Relaxed structures: Ag8Cu

Films of Ag8Cu with (0001) faces were cut to different thicknesses. Each has the bulk's composition, and bare surfaces. Indices refer to the conventional cell of the ordered crystal (R-3). On the cubic axes of the simpler crystal in which Cu and Ag aren't told apart, (0001) is of the type {111}. The in-plane lattice was held at the bulk's, and all atoms relaxed.

Ag8Cu (R-3), relaxed in PBEsol:
{"group": "R-3", "cell": {"a": 4.917, "c": 20.785}, "sites": [["Ag", "6c", 0, 0, 0.3333], ["Ag", "18f", 0.0003, 0.6711, 0.1098], ["Cu", "3a", 0, 0, 0]]}

The (0001) surface of Ag8Cu (R-3), 6.9 Å film, relaxed in r2SCAN:
9
Lattice="4.9735 0 0 -2.4867 4.3072 0 0 0 17.5613" pbc="T T F"
Ag 1.671 0.023 6.5
Ag 4.118 1.436 6.5
Ag 1.671 2.849 6.5
Ag 0 0 8.781
Cu 2.487 1.436 8.781
Ag 0 2.871 8.781
Ag 3.303 0.023 11.062
Ag 0.855 1.436 11.062
Ag 3.303 2.849 11.062

The (0001) surface of Ag8Cu (R-3), 6.9 Å film, relaxed in PBEsol:
9
Lattice="4.9176 0 0 -2.4588 4.2587 0 0 0 17.5613" pbc="T T F"
Ag 1.651 0.021 6.521
Ag 4.074 1.42 6.521
Ag 1.651 2.819 6.521
Ag 0 0 8.781
Cu 2.459 1.42 8.781
Ag 0 2.839 8.781
Ag 3.267 0.021 11.04
Ag 0.843 1.42 11.04
Ag 3.267 2.819 11.04

The (0001) surface of Ag8Cu (R-3), 13.8 Å film, relaxed in r2SCAN:
18
Lattice="4.9735 0 0 -2.4867 4.3072 0 0 0 24.4824" pbc="T T F"
Ag 1.671 0.024 6.458
Ag 4.117 1.435 6.458
Ag 1.672 2.848 6.458
Ag 0 0 8.749
Cu 2.487 1.436 8.749
Ag 0 2.871 8.75
Ag 3.305 0.022 11.046
Ag 0.854 1.434 11.046
Ag 3.302 2.851 11.046
Ag -0.815 1.456 13.436
Ag 1.633 2.873 13.436
Ag -0.818 4.285 13.436
Ag 0 0 15.733
Ag 2.487 1.436 15.733
Cu 0 2.871 15.734
Ag 0.815 1.459 18.024
Ag -1.63 2.872 18.024
Ag 0.816 4.283 18.024

The (0001) surface of Ag8Cu (R-3), 13.8 Å film, relaxed in PBEsol:
18
Lattice="4.9176 0 0 -2.4588 4.2587 0 0 0 24.4824" pbc="T T F"
Ag 1.651 0.022 6.527
Ag 4.073 1.419 6.527
Ag 1.652 2.818 6.527
Ag 0 0 8.79
Cu 2.459 1.42 8.787
Ag 0 2.839 8.791
Ag 3.269 0.02 11.063
Ag 0.842 1.418 11.063
Ag 3.266 2.821 11.063
Ag -0.807 1.438 13.419
Ag 1.617 2.841 13.419
Ag -0.81 4.239 13.419
Ag 0 0 15.692
Ag 2.459 1.42 15.691
Cu 0 2.839 15.695
Ag 0.807 1.441 17.955
Ag -1.614 2.84 17.955
Ag 0.807 4.237 17.955

The (0001) surface of Ag8Cu (R-3), 20.8 Å film, relaxed in r2SCAN:
27
Lattice="4.9735 0 0 -2.4867 4.3072 0 0 0 31.4035" pbc="T T F"
Ag 1.671 0.023 6.422
Ag 4.118 1.436 6.422
Ag 1.671 2.848 6.422
Ag 0 0 8.71
Cu 2.487 1.436 8.709
Ag 0 2.871 8.71
Ag 3.305 0.022 11.005
Ag 0.853 1.434 11.005
Ag 3.302 2.851 11.005
Ag -0.816 1.455 13.396
Ag 1.635 2.874 13.396
Ag -0.819 4.286 13.396
Ag 0 0 15.702
Ag 2.487 1.436 15.701
Cu 0 2.871 15.702
Ag 0.819 1.457 18.008
Ag -1.635 2.869 18.008
Ag 0.816 4.288 18.008
Ag 1.634 0.002 20.398
Ag 4.155 1.414 20.398
Ag 1.671 2.892 20.398
Cu 0 0 22.694
Ag 2.487 1.436 22.694
Ag 0 2.871 22.693
Ag 3.342 0 24.981
Ag 0.815 1.413 24.981
Ag -1.671 2.895 24.981

The (0001) surface of Ag8Cu (R-3), 20.8 Å film, relaxed in PBEsol:
27
Lattice="4.9176 0 0 -2.4588 4.2587 0 0 0 31.4035" pbc="T T F"
Ag 1.651 0.021 6.527
Ag 4.074 1.42 6.527
Ag 1.651 2.818 6.527
Ag 0 0 8.791
Cu 2.459 1.42 8.791
Ag 0 2.839 8.791
Ag 3.269 0.019 11.063
Ag 0.841 1.418 11.063
Ag 3.266 2.821 11.063
Ag -0.808 1.437 13.421
Ag 1.618 2.841 13.421
Ag -0.811 4.24 13.421
Ag 0 0 15.702
Ag 2.459 1.42 15.701
Cu 0 2.839 15.702
Ag 0.811 1.439 17.983
Ag -1.618 2.837 17.983
Ag 0.808 4.242 17.983
Ag 1.617 0.001 20.34
Ag 4.108 1.4 20.34
Ag 1.651 2.857 20.34
Cu 0 0 22.612
Ag 2.459 1.42 22.612
Ag 0 2.839 22.612
Ag 3.303 0 24.877
Ag 0.807 1.399 24.877
Ag -1.651 2.86 24.877
